Relaxed structures: LaAgZn2

In LaAgZn2, one Zn atom in 16 was replaced by Al or Sn. All runs used one cell of 32 atoms, in which the atoms and the lattice relaxed.

Al substituting for Zn in LaAgZn2 (Fm-3m), 1 in 16, relaxed in r2SCAN:
{"group": "F-43m", "cell": {"a": 13.843}, "sites": [["Ag", "16e", 0.1232, 0.1232, 0.8768], ["Ag", "16e", 0.1248, 0.1248, 0.3752], ["Al", "4a", 0, 0, 0], ["La", "16e", 0.1246, 0.1246, 0.6246], ["La", "16e", 0.1266, 0.1266, 0.1266], ["Zn", "4b", 0, 0, 0.5], ["Zn", "4c", 0.25, 0.25, 0.25], ["Zn", "4d", 0.25, 0.25, 0.75], ["Zn", "24f", 0, 0, 0.2489], ["Zn", "24g", 0.0013, 0.25, 0.75]]}

Al substituting for Zn in LaAgZn2 (Fm-3m), 1 in 16, relaxed in PBEsol:
{"group": "F-43m", "cell": {"a": 13.665}, "sites": [["Ag", "16e", 0.1235, 0.1235, 0.8765], ["Ag", "16e", 0.1248, 0.1248, 0.3752], ["Al", "4a", 0, 0, 0], ["La", "16e", 0.1246, 0.1246, 0.6246], ["La", "16e", 0.1266, 0.1266, 0.1266], ["Zn", "4b", 0, 0, 0.5], ["Zn", "4c", 0.25, 0.25, 0.25], ["Zn", "4d", 0.25, 0.25, 0.75], ["Zn", "24f", 0, 0, 0.249], ["Zn", "24g", 0.0013, 0.25, 0.75]]}

Al substituting for Zn in LaAgZn2 (Fm-3m), 1 in 16, relaxed in HSE06:
{"group": "F-43m", "cell": {"a": 13.944}, "sites": [["Ag", "16e", 0.1232, 0.1232, 0.8768], ["Ag", "16e", 0.1249, 0.1249, 0.3751], ["Al", "4a", 0, 0, 0], ["La", "16e", 0.1246, 0.1246, 0.6246], ["La", "16e", 0.126, 0.126, 0.126], ["Zn", "4b", 0, 0, 0.5], ["Zn", "4c", 0.25, 0.25, 0.25], ["Zn", "4d", 0.25, 0.25, 0.75], ["Zn", "24f", 0, 0, 0.2496], ["Zn", "24g", 0.0009, 0.25, 0.75]]}

Sn substituting for Zn in LaAgZn2 (Fm-3m), 1 in 16, relaxed in r2SCAN:
{"group": "F-43m", "cell": {"a": 13.906}, "sites": [["Ag", "16e", 0.1253, 0.1253, 0.3747], ["Ag", "16e", 0.1276, 0.1276, 0.8724], ["La", "16e", 0.1243, 0.1243, 0.6243], ["La", "16e", 0.128, 0.128, 0.128], ["Sn", "4a", 0, 0, 0], ["Zn", "4b", 0, 0, 0.5], ["Zn", "4c", 0.25, 0.25, 0.25], ["Zn", "4d", 0.25, 0.25, 0.75], ["Zn", "24f", 0, 0, 0.2511], ["Zn", "24g", 0.0019, 0.25, 0.75]]}

Sn substituting for Zn in LaAgZn2 (Fm-3m), 1 in 16, relaxed in PBEsol:
{"group": "F-43m", "cell": {"a": 13.723}, "sites": [["Ag", "16e", 0.1253, 0.1253, 0.3747], ["Ag", "16e", 0.1272, 0.1272, 0.8728], ["La", "16e", 0.1243, 0.1243, 0.6243], ["La", "16e", 0.1281, 0.1281, 0.1281], ["Sn", "4a", 0, 0, 0], ["Zn", "4b", 0, 0, 0.5], ["Zn", "4c", 0.25, 0.25, 0.25], ["Zn", "4d", 0.25, 0.25, 0.75], ["Zn", "24f", 0, 0, 0.2507], ["Zn", "24g", 0.0019, 0.25, 0.75]]}

Sn substituting for Zn in LaAgZn2 (Fm-3m), 1 in 16, relaxed in HSE06:
{"group": "F-43m", "cell": {"a": 14.006}, "sites": [["Ag", "16e", 0.1257, 0.1257, 0.3743], ["Ag", "16e", 0.1268, 0.1268, 0.8732], ["La", "16e", 0.1245, 0.1245, 0.6245], ["La", "16e", 0.1276, 0.1276, 0.1276], ["Sn", "4a", 0, 0, 0], ["Zn", "4b", 0, 0, 0.5], ["Zn", "4c", 0.25, 0.25, 0.25], ["Zn", "4d", 0.25, 0.25, 0.75], ["Zn", "24f", 0, 0, 0.2515], ["Zn", "24g", 0.0013, 0.25, 0.75]]}
